Relaxed structures: ScSe

In ScSe, every Se atom was replaced by S or Te. Each began in the structure of ScSe, and the atoms and the lattice relaxed within its symmetry.

ScSe (P-6m2), relaxed in SOGGA (VASP):
{"group": "P-6m2", "cell": {"a": 3.599, "c": 3.516}, "sites": [["Sc", "1a", 0, 0, 0], ["Se", "1d", "1/3", "2/3", 0.5]]}

ScSe (P-6m2), relaxed in LDA (ABINIT):
{"group": "P-6m2", "cell": {"a": 3.578, "c": 3.478}, "sites": [["Sc", "1a", 0, 0, 0], ["Se", "1d", "1/3", "2/3", 0.5]]}

ScSe (P-6m2), relaxed in LAK (VASP):
{"group": "P-6m2", "cell": {"a": 3.711, "c": 3.584}, "sites": [["Sc", "1a", 0, 0, 0], ["Se", "1d", "1/3", "2/3", 0.5]]}

ScS (P-6m2), relaxed in r2SCAN (VASP):
{"group": "P-6m2", "cell": {"a": 3.523, "c": 3.384}, "sites": [["S", "1d", "1/3", "2/3", 0.5], ["Sc", "1a", 0, 0, 0]]}

ScS (P-6m2), relaxed in PBEsol (VASP):
{"group": "P-6m2", "cell": {"a": 3.472, "c": 3.349}, "sites": [["S", "1d", "1/3", "2/3", 0.5], ["Sc", "1a", 0, 0, 0]]}

ScS (P-6m2), relaxed in SOGGA (VASP):
{"group": "P-6m2", "cell": {"a": 3.456, "c": 3.345}, "sites": [["S", "1d", "1/3", "2/3", 0.5], ["Sc", "1a", 0, 0, 0]]}

ScS (P-6m2), relaxed in LDA (ABINIT):
{"group": "P-6m2", "cell": {"a": 3.438, "c": 3.311}, "sites": [["S", "1d", "1/3", "2/3", 0.5], ["Sc", "1a", 0, 0, 0]]}

ScTe (P-6m2), relaxed in r2SCAN (VASP):
{"group": "P-6m2", "cell": {"a": 3.93, "c": 3.825}, "sites": [["Sc", "1a", 0, 0, 0], ["Te", "1d", "1/3", "2/3", 0.5]]}

ScTe (P-6m2), relaxed in PBEsol (VASP):
{"group": "P-6m2", "cell": {"a": 3.859, "c": 3.792}, "sites": [["Sc", "1a", 0, 0, 0], ["Te", "1d", "1/3", "2/3", 0.5]]}

ScTe (P-6m2), relaxed in SOGGA (VASP):
{"group": "P-6m2", "cell": {"a": 3.834, "c": 3.791}, "sites": [["Sc", "1a", 0, 0, 0], ["Te", "1d", "1/3", "2/3", 0.5]]}

ScTe (P-6m2), relaxed in LDA (ABINIT):
{"group": "P-6m2", "cell": {"a": 3.822, "c": 3.749}, "sites": [["Sc", "1a", 0, 0, 0], ["Te", "1d", "1/3", "2/3", 0.5]]}

ScTe (P-6m2), relaxed in LAK (VASP):
{"group": "P-6m2", "cell": {"a": 3.969, "c": 3.869}, "sites": [["Sc", "1a", 0, 0, 0], ["Te", "1d", "1/3", "2/3", 0.5]]}

ScS (P-6m2), held on the lattice of ScSe, relaxed in r2SCAN (VASP):
{"group": "P-6m2", "cell": {"a": 3.671, "c": 3.551}, "sites": [["S", "1d", "1/3", "2/3", 0.5], ["Sc", "1a", 0, 0, 0]]}

ScS (P-6m2), held on the lattice of ScSe, relaxed in PBEsol (VASP):
{"group": "P-6m2", "cell": {"a": 3.617, "c": 3.519}, "sites": [["S", "1d", "1/3", "2/3", 0.5], ["Sc", "1a", 0, 0, 0]]}

ScS (P-6m2), held on the lattice of ScSe, relaxed in SOGGA (VASP):
{"group": "P-6m2", "cell": {"a": 3.599, "c": 3.516}, "sites": [["S", "1d", "1/3", "2/3", 0.5], ["Sc", "1a", 0, 0, 0]]}

ScS (P-6m2), held on the lattice of ScSe, relaxed in LDA (ABINIT):
{"group": "P-6m2", "cell": {"a": 3.578, "c": 3.478}, "sites": [["S", "1d", "1/3", "2/3", 0.5], ["Sc", "1a", 0, 0, 0]]}
